Relaxed structures: WO3

One point defect at a time was put into strained WO3: O vacancy (site 2 of 2); W vacancy; Cu interstitial. The perfect cell has 32 atoms. Its lattice was held, and the atoms relaxed.

WO3 (Cmmm), under +0.75% of biaxial strain in the (110) plane, relaxed in PBEsol (VASP):
{"group": "Cmmm", "cell": {"a": 5.362, "b": 5.416, "c": 3.83}, "sites": [["O", "2d", 0, 0, 0.5], ["O", "4e", 0.25, 0.25, 0], ["W", "2a", 0, 0, 0]]}

A neutral O vacancy (site 2 of 2) in WO3 (Cmmm), under +0.75% of biaxial strain in the (110) plane, 32-atom cell, relaxed in PBEsol (VASP):
{"group": "C2/m", "cell": {"a": 15.243, "b": 7.659, "c": 10.724, "beta": 134.71}, "sites": [["O", "2a", 0, 0, 0], ["O", "2c", 0, 0, 0.5], ["O", "2d", 0, 0.5, 0.5], ["O", "4i", 0.0017, 0, 0.7527], ["O", "4i", 0.0038, 0.5, 0.2417], ["O", "4i", 0.241, 0.5, 0.2444], ["O", "4i", 0.2477, 0, 0.4955], ["O", "4i", 0.2481, 0, 0.0014], ["O", "4i", 0.2499, 0, 0.2497], ["O", "8j", 0.1211, 0.2532, 0.0013], ["O", "8j", 0.1242, 0.25, 0.4985], ["W", "4i", 0.1208, 0, 0.0016], ["W", "4i", 0.1236, 0, 0.4964], ["W", "4i", 0.1258, 0.5, 0.5004], ["W", "4i", 0.1378, 0.5, 0.0013]]}

A neutral W vacancy in WO3 (Cmmm), under +0.75% of biaxial strain in the (110) plane, 32-atom cell, spin-polarized, relaxed in PBEsol (VASP):
{"group": "Immm", "cell": {"a": 7.659, "b": 10.724, "c": 10.832}, "sites": [["O", "4e", 0.2471, 0, 0], ["O", "4f", 0.2499, 0.5, 0], ["O", "8k", 0.25, 0.25, 0.25], ["O", "8l", 0, 0.122, 0.1238], ["O", "8l", 0, 0.1248, 0.3758], ["O", "8l", 0, 0.3753, 0.1243], ["O", "8l", 0, 0.376, 0.3764], ["W", "2b", 0, 0.5, 0.5], ["W", "2c", 0, 0, 0.5], ["W", "2d", 0, 0.5, 0], ["W", "8l", 0, 0.2367, 0.2368]]}

A neutral Cu interstitial in WO3 (Cmmm), under +0.75% of biaxial strain in the (110) plane, 32-atom cell, spin-polarized, relaxed in PBEsol (VASP):
{"group": "Immm", "cell": {"a": 7.659, "b": 10.724, "c": 10.832}, "sites": [["Cu", "2d", 0, 0.5, 0], ["O", "4g", 0, 0.2539, 0], ["O", "4h", 0, 0.2494, 0.5], ["O", "4i", 0, 0, 0.2502], ["O", "4j", 0, 0.5, 0.2482], ["O", "16o", 0.2467, 0.3768, 0.1236], ["O", "16o", 0.2496, 0.1254, 0.125], ["W", "8m", 0.2489, 0, 0.2485], ["W", "8n", 0.2488, 0.2503, 0.5]]}
